Relaxed structures: Au4Ag

In Au4Ag, one Ag atom in 5 was replaced by Li, Mg or In. All runs used one cell of 25 atoms, in which the atoms and the lattice relaxed.

Au4Ag (I4/mmm), relaxed in r2SCAN (doubtful: the k-mesh, or the interpolation on it, may be too coarse):
{"group": "I4/mmm", "cell": {"a": 2.89, "c": 20.9}, "sites": [["Ag", "2a", 0, 0, 0], ["Au", "4e", 0, 0, 0.2], ["Au", "4e", 0, 0, 0.4008]]}

Au4Ag (I4/mmm), relaxed in PBEsol (doubtful: the k-mesh, or the interpolation on it, may be too coarse):
{"group": "I4/mmm", "cell": {"a": 2.861, "c": 20.668}, "sites": [["Ag", "2a", 0, 0, 0], ["Au", "4e", 0, 0, 0.1999], ["Au", "4e", 0, 0, 0.4008]]}

Au4Ag (I4/mmm), relaxed in HSE06 (doubtful: the k-mesh, or the interpolation on it, may be too coarse):
{"group": "I4/mmm", "cell": {"a": 2.898, "c": 20.894}, "sites": [["Ag", "2a", 0, 0, 0], ["Au", "4e", 0, 0, 0.2002], ["Au", "4e", 0, 0, 0.4001]]}

Li substituting for Ag in Au4Ag (I4/mmm), 1 in 5, relaxed in r2SCAN (doubtful: the k-mesh, or the interpolation on it, may be too coarse):
{"group": "I4/m", "cell": {"a": 6.442, "c": 20.864}, "sites": [["Ag", "8h", 0.1027, 0.3011, 0.5], ["Au", "4e", 0, 0, 0.1996], ["Au", "4e", 0, 0, 0.4009], ["Au", "16i", 0.0987, 0.2973, 0.0976], ["Au", "16i", 0.1, 0.3001, 0.3002], ["Li", "2a", 0, 0, 0]]}

Li substituting for Ag in Au4Ag (I4/mmm), 1 in 5, relaxed in PBEsol (doubtful: the k-mesh, or the interpolation on it, may be too coarse):
{"group": "I4/m", "cell": {"a": 6.374, "c": 20.653}, "sites": [["Ag", "8h", 0.103, 0.3013, 0.5], ["Au", "4e", 0, 0, 0.1995], ["Au", "4e", 0, 0, 0.4011], ["Au", "16i", 0.0988, 0.2979, 0.0979], ["Au", "16i", 0.1001, 0.3, 0.3003], ["Li", "2a", 0, 0, 0]]}

Li substituting for Ag in Au4Ag (I4/mmm), 1 in 5, relaxed in HSE06 (doubtful: the k-mesh, or the interpolation on it, may be too coarse):
{"group": "I4/m", "cell": {"a": 6.455, "c": 20.886}, "sites": [["Ag", "8h", 0.1035, 0.3015, 0.5], ["Au", "4e", 0, 0, 0.1997], ["Au", "4e", 0, 0, 0.4005], ["Au", "16i", 0.0989, 0.2979, 0.0985], ["Au", "16i", 0.1, 0.2999, 0.3], ["Li", "2a", 0, 0, 0]]}

Mg substituting for Ag in Au4Ag (I4/mmm), 1 in 5, relaxed in r2SCAN (doubtful: the k-mesh, or the interpolation on it, may be too coarse):
{"group": "I4/m", "cell": {"a": 6.507, "c": 20.607}, "sites": [["Ag", "8h", 0.0977, 0.2991, 0.5], ["Au", "4e", 0, 0, 0.2005], ["Au", "4e", 0, 0, 0.3999], ["Au", "16i", 0.0991, 0.2972, 0.098], ["Au", "16i", 0.1, 0.3008, 0.3002], ["Mg", "2a", 0, 0, 0]]}

Mg substituting for Ag in Au4Ag (I4/mmm), 1 in 5, relaxed in PBEsol (doubtful: the k-mesh, or the interpolation on it, may be too coarse):
{"group": "I4/m", "cell": {"a": 6.409, "c": 20.595}, "sites": [["Ag", "8h", 0.0982, 0.2996, 0.5], ["Au", "4e", 0, 0, 0.2001], ["Au", "4e", 0, 0, 0.4002], ["Au", "16i", 0.0996, 0.2983, 0.0984], ["Au", "16i", 0.1002, 0.3004, 0.3002], ["Mg", "2a", 0, 0, 0]]}

Mg substituting for Ag in Au4Ag (I4/mmm), 1 in 5, relaxed in HSE06 (doubtful: the k-mesh, or the interpolation on it, may be too coarse):
{"group": "I4/m", "cell": {"a": 6.529, "c": 20.575}, "sites": [["Ag", "8h", 0.0983, 0.2995, 0.5], ["Au", "4e", 0, 0, 0.2005], ["Au", "4e", 0, 0, 0.3995], ["Au", "16i", 0.0993, 0.2976, 0.0989], ["Au", "16i", 0.0998, 0.3005, 0.3], ["Mg", "2a", 0, 0, 0]]}

In substituting for Ag in Au4Ag (I4/mmm), 1 in 5, relaxed in r2SCAN (doubtful: the k-mesh, or the interpolation on it, may be too coarse):
{"group": "I4/m", "cell": {"a": 6.562, "c": 20.453}, "sites": [["Ag", "8h", 0.096, 0.2976, 0.5], ["Au", "4e", 0, 0, 0.2011], ["Au", "4e", 0, 0, 0.3996], ["Au", "16i", 0.1, 0.3006, 0.0996], ["Au", "16i", 0.1004, 0.3007, 0.2999], ["In", "2a", 0, 0, 0]]}

In substituting for Ag in Au4Ag (I4/mmm), 1 in 5, relaxed in PBEsol (doubtful: the k-mesh, or the interpolation on it, may be too coarse):
{"group": "I4/m", "cell": {"a": 6.461, "c": 20.457}, "sites": [["Ag", "8h", 0.0962, 0.2982, 0.5], ["Au", "4e", 0, 0, 0.2006], ["Au", "4e", 0, 0, 0.3998], ["Au", "16i", 0.1003, 0.3003, 0.2999], ["Au", "16i", 0.1004, 0.3009, 0.0998], ["In", "2a", 0, 0, 0]]}

In substituting for Ag in Au4Ag (I4/mmm), 1 in 5, relaxed in HSE06 (doubtful: the k-mesh, or the interpolation on it, may be too coarse):
{"group": "I4/m", "cell": {"a": 6.574, "c": 20.481}, "sites": [["Ag", "8h", 0.0968, 0.2978, 0.5], ["Au", "4e", 0, 0, 0.2011], ["Au", "4e", 0, 0, 0.3991], ["Au", "16i", 0.1001, 0.3004, 0.1002], ["Au", "16i", 0.1002, 0.3007, 0.2998], ["In", "2a", 0, 0, 0]]}
